Relaxed structures: Mg2Cd3S5

Hydrostatic pressure was applied to Mg2Cd3S5. The atoms and the lattice relaxed at each pressure.

Mg2Cd3S5 (R3m), relaxed in rev-vdW-DF2 (VASP):
{"group": "R3m", "cell": {"a": 4.104, "c": 50.192}, "sites": [["Cd", "3a", 0, 0, 0.1986], ["Cd", "3a", 0, 0, 0.3996], ["Cd", "3a", 0, 0, 0.6008], ["Mg", "3a", 0, 0, 0.001], ["Mg", "3a", 0, 0, 0.8], ["S", "3a", 0, 0, 0.1477], ["S", "3a", 0, 0, 0.3488], ["S", "3a", 0, 0, 0.5501], ["S", "3a", 0, 0, 0.7512], ["S", "3a", 0, 0, 0.9522]]}

Mg2Cd3S5 (R3m), relaxed in LDA (SIESTA):
{"group": "R3m", "cell": {"a": 4.058, "c": 49.42}, "sites": [["Cd", "3a", 0, 0, 0.3994], ["Cd", "3a", 0, 0, 0.6003], ["Cd", "3a", 0, 0, 0.8009], ["Mg", "3a", 0, 0, 0.1998], ["Mg", "3a", 0, 0, 0.9991], ["S", "3a", 0, 0, 0.0485], ["S", "3a", 0, 0, 0.2492], ["S", "3a", 0, 0, 0.45], ["S", "3a", 0, 0, 0.651], ["S", "3a", 0, 0, 0.8517]]}

Mg2Cd3S5 (R3m), at 0.5 GPa, relaxed in r2SCAN (our DFT code):
{"group": "R3m", "cell": {"a": 4.085, "c": 49.999}, "sites": [["Cd", "3a", 0, 0, 0.3993], ["Cd", "3a", 0, 0, 0.6004], ["Cd", "3a", 0, 0, 0.8013], ["Mg", "3a", 0, 0, 0.2001], ["Mg", "3a", 0, 0, 0.9991], ["S", "3a", 0, 0, 0.0479], ["S", "3a", 0, 0, 0.2489], ["S", "3a", 0, 0, 0.4499], ["S", "3a", 0, 0, 0.6511], ["S", "3a", 0, 0, 0.8521]]}

Mg2Cd3S5 (R3m), at 0.5 GPa, relaxed in PBEsol (our DFT code):
{"group": "R3m", "cell": {"a": 4.064, "c": 49.574}, "sites": [["Cd", "3a", 0, 0, 0.1989], ["Cd", "3a", 0, 0, 0.3997], ["Cd", "3a", 0, 0, 0.6007], ["Mg", "3a", 0, 0, 0.0009], ["Mg", "3a", 0, 0, 0.8001], ["S", "3a", 0, 0, 0.1482], ["S", "3a", 0, 0, 0.349], ["S", "3a", 0, 0, 0.55], ["S", "3a", 0, 0, 0.7509], ["S", "3a", 0, 0, 0.9517]]}

Mg2Cd3S5 (R3m), at 0.5 GPa, relaxed in LDA (SIESTA):
{"group": "R3m", "cell": {"a": 4.048, "c": 49.28}, "sites": [["Cd", "3a", 0, 0, 0.199], ["Cd", "3a", 0, 0, 0.3997], ["Cd", "3a", 0, 0, 0.6006], ["Mg", "3a", 0, 0, 0.0009], ["Mg", "3a", 0, 0, 0.8002], ["S", "3a", 0, 0, 0.1482], ["S", "3a", 0, 0, 0.349], ["S", "3a", 0, 0, 0.55], ["S", "3a", 0, 0, 0.7508], ["S", "3a", 0, 0, 0.9516]]}

Mg2Cd3S5 (R3m), at 1 GPa, relaxed in r2SCAN (our DFT code):
{"group": "R3m", "cell": {"a": 4.075, "c": 49.868}, "sites": [["Cd", "3a", 0, 0, 0.3993], ["Cd", "3a", 0, 0, 0.6004], ["Cd", "3a", 0, 0, 0.8013], ["Mg", "3a", 0, 0, 0.2001], ["Mg", "3a", 0, 0, 0.9991], ["S", "3a", 0, 0, 0.0479], ["S", "3a", 0, 0, 0.2489], ["S", "3a", 0, 0, 0.4499], ["S", "3a", 0, 0, 0.6511], ["S", "3a", 0, 0, 0.8521]]}

Mg2Cd3S5 (R3m), at 1 GPa, relaxed in PBEsol (our DFT code):
{"group": "R3m", "cell": {"a": 4.053, "c": 49.437}, "sites": [["Cd", "3a", 0, 0, 0.1989], ["Cd", "3a", 0, 0, 0.3997], ["Cd", "3a", 0, 0, 0.6007], ["Mg", "3a", 0, 0, 0.0009], ["Mg", "3a", 0, 0, 0.8001], ["S", "3a", 0, 0, 0.1481], ["S", "3a", 0, 0, 0.349], ["S", "3a", 0, 0, 0.55], ["S", "3a", 0, 0, 0.7509], ["S", "3a", 0, 0, 0.9517]]}

Mg2Cd3S5 (R3m), at 1 GPa, relaxed in LDA (SIESTA):
{"group": "R3m", "cell": {"a": 4.038, "c": 49.148}, "sites": [["Cd", "3a", 0, 0, 0.3994], ["Cd", "3a", 0, 0, 0.6003], ["Cd", "3a", 0, 0, 0.801], ["Mg", "3a", 0, 0, 0.1998], ["Mg", "3a", 0, 0, 0.9991], ["S", "3a", 0, 0, 0.0484], ["S", "3a", 0, 0, 0.2492], ["S", "3a", 0, 0, 0.45], ["S", "3a", 0, 0, 0.6511], ["S", "3a", 0, 0, 0.8518]]}

Mg2Cd3S5 (R3m), at 2 GPa, relaxed in r2SCAN (our DFT code):
{"group": "R3m", "cell": {"a": 4.054, "c": 49.62}, "sites": [["Cd", "3a", 0, 0, 0.1986], ["Cd", "3a", 0, 0, 0.3996], ["Cd", "3a", 0, 0, 0.6008], ["Mg", "3a", 0, 0, 0.0009], ["Mg", "3a", 0, 0, 0.7999], ["S", "3a", 0, 0, 0.1478], ["S", "3a", 0, 0, 0.3488], ["S", "3a", 0, 0, 0.5501], ["S", "3a", 0, 0, 0.7512], ["S", "3a", 0, 0, 0.9522]]}

Mg2Cd3S5 (R3m), at 2 GPa, relaxed in PBEsol (our DFT code):
{"group": "R3m", "cell": {"a": 4.033, "c": 49.177}, "sites": [["Cd", "3a", 0, 0, 0.3993], ["Cd", "3a", 0, 0, 0.6003], ["Cd", "3a", 0, 0, 0.8011], ["Mg", "3a", 0, 0, 0.1999], ["Mg", "3a", 0, 0, 0.999], ["S", "3a", 0, 0, 0.0482], ["S", "3a", 0, 0, 0.2491], ["S", "3a", 0, 0, 0.45], ["S", "3a", 0, 0, 0.6511], ["S", "3a", 0, 0, 0.8519]]}

Mg2Cd3S5 (R3m), at 2 GPa, relaxed in rev-vdW-DF2 (VASP):
{"group": "R3m", "cell": {"a": 4.059, "c": 49.645}, "sites": [["Cd", "3a", 0, 0, 0.1985], ["Cd", "3a", 0, 0, 0.3995], ["Cd", "3a", 0, 0, 0.6008], ["Mg", "3a", 0, 0, 0.0011], ["Mg", "3a", 0, 0, 0.8], ["S", "3a", 0, 0, 0.1476], ["S", "3a", 0, 0, 0.3487], ["S", "3a", 0, 0, 0.5501], ["S", "3a", 0, 0, 0.7513], ["S", "3a", 0, 0, 0.9523]]}

Mg2Cd3S5 (R3m), at 2 GPa, relaxed in LDA (SIESTA):
{"group": "R3m", "cell": {"a": 4.019, "c": 48.892}, "sites": [["Cd", "3a", 0, 0, 0.3993], ["Cd", "3a", 0, 0, 0.6003], ["Cd", "3a", 0, 0, 0.8011], ["Mg", "3a", 0, 0, 0.1998], ["Mg", "3a", 0, 0, 0.999], ["S", "3a", 0, 0, 0.0483], ["S", "3a", 0, 0, 0.2491], ["S", "3a", 0, 0, 0.45], ["S", "3a", 0, 0, 0.6511], ["S", "3a", 0, 0, 0.8519]]}
